Relaxed structures: Sc7InN8

In Sc7InN8, every In atom was replaced by Al or Ga. Each began in the structure of Sc7InN8, and the atoms and the lattice relaxed within its symmetry.

Sc7InN8 (I4/mmm), relaxed in PBEsol:
{"group": "I4/mmm", "cell": {"a": 4.489, "c": 17.991}, "sites": [["In", "2a", 0, 0, 0], ["N", "4c", 0, 0.5, 0], ["N", "4d", 0, 0.5, 0.25], ["N", "4e", 0, 0, 0.1301], ["N", "4e", 0, 0, 0.3762], ["Sc", "2b", 0, 0, 0.5], ["Sc", "4e", 0, 0, 0.2499], ["Sc", "8g", 0, 0.5, 0.1257]]}

Sc7InN8 (I4/mmm), relaxed in r2SCAN:
{"group": "I4/mmm", "cell": {"a": 4.518, "c": 18.097}, "sites": [["In", "2a", 0, 0, 0], ["N", "4c", 0, 0.5, 0], ["N", "4d", 0, 0.5, 0.25], ["N", "4e", 0, 0, 0.1295], ["N", "4e", 0, 0, 0.3761], ["Sc", "2b", 0, 0, 0.5], ["Sc", "4e", 0, 0, 0.2498], ["Sc", "8g", 0, 0.5, 0.1256]]}

Sc7AlN8 (I4/mmm), relaxed in PBEsol:
{"group": "I4/mmm", "cell": {"a": 4.437, "c": 17.635}, "sites": [["Al", "2a", 0, 0, 0], ["N", "4c", 0, 0.5, 0], ["N", "4d", 0, 0.5, 0.25], ["N", "4e", 0, 0, 0.1188], ["N", "4e", 0, 0, 0.375], ["Sc", "2b", 0, 0, 0.5], ["Sc", "4e", 0, 0, 0.2495], ["Sc", "8g", 0, 0.5, 0.1229]]}

Sc7AlN8 (I4/mmm), relaxed in r2SCAN:
{"group": "I4/mmm", "cell": {"a": 4.466, "c": 17.735}, "sites": [["Al", "2a", 0, 0, 0], ["N", "4c", 0, 0.5, 0], ["N", "4d", 0, 0.5, 0.25], ["N", "4e", 0, 0, 0.1178], ["N", "4e", 0, 0, 0.3749], ["Sc", "2b", 0, 0, 0.5], ["Sc", "4e", 0, 0, 0.2497], ["Sc", "8g", 0, 0.5, 0.1225]]}

Sc7GaN8 (I4/mmm), relaxed in PBEsol:
{"group": "I4/mmm", "cell": {"a": 4.451, "c": 17.727}, "sites": [["Ga", "2a", 0, 0, 0], ["N", "4c", 0, 0.5, 0], ["N", "4d", 0, 0.5, 0.25], ["N", "4e", 0, 0, 0.1232], ["N", "4e", 0, 0, 0.3757], ["Sc", "2b", 0, 0, 0.5], ["Sc", "4e", 0, 0, 0.2496], ["Sc", "8g", 0, 0.5, 0.1234]]}

Sc7GaN8 (I4/mmm), relaxed in r2SCAN:
{"group": "I4/mmm", "cell": {"a": 4.48, "c": 17.822}, "sites": [["Ga", "2a", 0, 0, 0], ["N", "4c", 0, 0.5, 0], ["N", "4d", 0, 0.5, 0.25], ["N", "4e", 0, 0, 0.1223], ["N", "4e", 0, 0, 0.3755], ["Sc", "2b", 0, 0, 0.5], ["Sc", "4e", 0, 0, 0.2497], ["Sc", "8g", 0, 0.5, 0.1232]]}

Sc7GaN8 (I4/mmm), held on the lattice of Sc7InN8, relaxed in HSE06:
{"group": "I4/mmm", "cell": {"a": 4.508, "c": 18.052}, "sites": [["Ga", "2a", 0, 0, 0], ["N", "4c", 0, 0.5, 0], ["N", "4d", 0, 0.5, 0.25], ["N", "4e", 0, 0, 0.1223], ["N", "4e", 0, 0, 0.3758], ["Sc", "2b", 0, 0, 0.5], ["Sc", "4e", 0, 0, 0.25], ["Sc", "8g", 0, 0.5, 0.1229]]}

Sc7GaN8 (I4/mmm), held on the lattice of Sc7InN8, relaxed in PBEsol:
{"group": "I4/mmm", "cell": {"a": 4.489, "c": 17.991}, "sites": [["Ga", "2a", 0, 0, 0], ["N", "4c", 0, 0.5, 0], ["N", "4d", 0, 0.5, 0.25], ["N", "4e", 0, 0, 0.1235], ["N", "4e", 0, 0, 0.3759], ["Sc", "2b", 0, 0, 0.5], ["Sc", "4e", 0, 0, 0.2498], ["Sc", "8g", 0, 0.5, 0.1234]]}

Sc7GaN8 (I4/mmm), held on the lattice of Sc7InN8, relaxed in r2SCAN:
{"group": "I4/mmm", "cell": {"a": 4.518, "c": 18.098}, "sites": [["Ga", "2a", 0, 0, 0], ["N", "4c", 0, 0.5, 0], ["N", "4d", 0, 0.5, 0.25], ["N", "4e", 0, 0, 0.1225], ["N", "4e", 0, 0, 0.3758], ["Sc", "2b", 0, 0, 0.5], ["Sc", "4e", 0, 0, 0.2499], ["Sc", "8g", 0, 0.5, 0.123]]}
